Relaxed structures: Na6Si2O7

Biaxial strain was applied to Na6Si2O7 in the (001) plane. Positive strain is tensile. The atoms and the rest of the lattice relaxed, so that the only stress is the imposed one.

Na6Si2O7 (P2/c), -1% biaxial strain in the (001) plane, relaxed in r2SCAN (VASP):
{"group": "P2/c", "cell": {"a": 8.237, "b": 5.175, "c": 10.29, "beta": 117.99}, "sites": [["Na", "4g", 0.0643, 0.1816, 0.1505], ["Na", "4g", 0.3238, 0.2369, 0.6107], ["Na", "4g", 0.4424, 0.2191, 0.381], ["O", "2e", 0, 0.1889, 0.75], ["O", "4g", 0.191, 0.3802, 0.3784], ["O", "4g", 0.2409, 0.1927, 0.0407], ["O", "4g", 0.3668, 0.214, 0.8442], ["Si", "4g", 0.2032, 0.3085, 0.8811]]}

Na6Si2O7 (P2/c), -1% biaxial strain in the (001) plane, relaxed in PBEsol (VASP):
{"group": "P2/c", "cell": {"a": 8.225, "b": 5.197, "c": 10.41, "beta": 117.46}, "sites": [["Na", "4g", 0.0664, 0.1851, 0.1507], ["Na", "4g", 0.3221, 0.2415, 0.6102], ["Na", "4g", 0.4445, 0.2158, 0.3847], ["O", "2e", 0, 0.187, 0.75], ["O", "4g", 0.1908, 0.3812, 0.3783], ["O", "4g", 0.2391, 0.1887, 0.0373], ["O", "4g", 0.3671, 0.2135, 0.8421], ["Si", "4g", 0.2026, 0.3067, 0.8798]]}

Na6Si2O7 (P2/c), +1% biaxial strain in the (001) plane, relaxed in r2SCAN (VASP):
{"group": "P2/c", "cell": {"a": 8.403, "b": 5.28, "c": 10.044, "beta": 119.43}, "sites": [["Na", "4g", 0.0578, 0.1854, 0.1463], ["Na", "4g", 0.3335, 0.2289, 0.6108], ["Na", "4g", 0.4312, 0.2192, 0.3668], ["O", "2e", 0, 0.1857, 0.75], ["O", "4g", 0.1918, 0.3883, 0.3782], ["O", "4g", 0.2503, 0.1955, 0.0515], ["O", "4g", 0.3632, 0.2098, 0.8454], ["Si", "4g", 0.2054, 0.3062, 0.884]]}

Na6Si2O7 (P2/c), +1% biaxial strain in the (001) plane, relaxed in PBEsol (VASP):
{"group": "P2/c", "cell": {"a": 8.391, "b": 5.302, "c": 10.203, "beta": 118.76}, "sites": [["Na", "4g", 0.0612, 0.1906, 0.1476], ["Na", "4g", 0.329, 0.2317, 0.6107], ["Na", "4g", 0.4367, 0.2183, 0.376], ["O", "2e", 0, 0.1842, 0.75], ["O", "4g", 0.1917, 0.3892, 0.3787], ["O", "4g", 0.2464, 0.191, 0.0462], ["O", "4g", 0.3639, 0.2092, 0.844], ["Si", "4g", 0.2041, 0.3043, 0.8823]]}

Na6Si2O7 (P2/c), +2% biaxial strain in the (001) plane, relaxed in r2SCAN (VASP):
{"group": "P2/c", "cell": {"a": 8.487, "b": 5.332, "c": 9.943, "beta": 120.01}, "sites": [["Na", "4g", 0.0559, 0.1921, 0.1443], ["Na", "4g", 0.3373, 0.2196, 0.6101], ["Na", "4g", 0.4277, 0.2247, 0.3631], ["O", "2e", 0, 0.1831, 0.75], ["O", "4g", 0.1923, 0.3933, 0.3785], ["O", "4g", 0.2536, 0.1966, 0.0558], ["O", "4g", 0.3613, 0.2062, 0.8458], ["Si", "4g", 0.2059, 0.3039, 0.885]]}

Na6Si2O7 (P2/c), +2% biaxial strain in the (001) plane, relaxed in PBEsol (VASP):
{"group": "P2/c", "cell": {"a": 8.474, "b": 5.354, "c": 10.083, "beta": 119.44}, "sites": [["Na", "4g", 0.0583, 0.1942, 0.1455], ["Na", "4g", 0.3327, 0.2263, 0.6106], ["Na", "4g", 0.432, 0.22, 0.37], ["O", "2e", 0, 0.1826, 0.75], ["O", "4g", 0.1922, 0.3934, 0.3788], ["O", "4g", 0.2504, 0.1925, 0.0514], ["O", "4g", 0.3622, 0.2067, 0.8449], ["Si", "4g", 0.205, 0.3029, 0.8838]]}

Na6Si2O7 (P2/c), +2% biaxial strain in the (001) plane, other dimensions held, relaxed in r2SCAN (VASP):
{"group": "P2/c", "cell": {"a": 8.487, "b": 5.332, "c": 10.218, "beta": 119.19}, "sites": [["Na", "4g", 0.0613, 0.1909, 0.1485], ["Na", "4g", 0.3313, 0.2276, 0.6109], ["Na", "4g", 0.4363, 0.2179, 0.3762], ["O", "2e", 0, 0.187, 0.75], ["O", "4g", 0.1928, 0.3921, 0.3791], ["O", "4g", 0.2464, 0.1912, 0.0458], ["O", "4g", 0.3605, 0.2077, 0.8441], ["Si", "4g", 0.2036, 0.304, 0.8823]]}

Na6Si2O7 (P2/c), +2% biaxial strain in the (001) plane, other dimensions held, relaxed in PBEsol (VASP):
{"group": "P2/c", "cell": {"a": 8.474, "b": 5.354, "c": 10.36, "beta": 118.56}, "sites": [["Na", "4g", 0.0632, 0.1934, 0.1491], ["Na", "4g", 0.3266, 0.2307, 0.6103], ["Na", "4g", 0.4396, 0.2164, 0.3826], ["O", "2e", 0, 0.1861, 0.75], ["O", "4g", 0.1925, 0.3927, 0.3792], ["O", "4g", 0.2429, 0.1874, 0.0413], ["O", "4g", 0.361, 0.2072, 0.8427], ["Si", "4g", 0.2026, 0.3026, 0.8809]]}
